Relaxed structures: LuPtBi

In LuPtBi, every Lu atom was replaced by La or Dy. Each began in the structure of LuPtBi, and the atoms and the lattice relaxed within its symmetry.

LaPtBi (F-43m), held on the lattice of LuPtBi, relaxed in PBE:
{"group": "F-43m", "cell": {"a": 6.68}, "sites": [["Bi", "4a", 0, 0, 0], ["La", "4b", 0, 0, 0.5], ["Pt", "4d", 0.25, 0.25, 0.75]]}
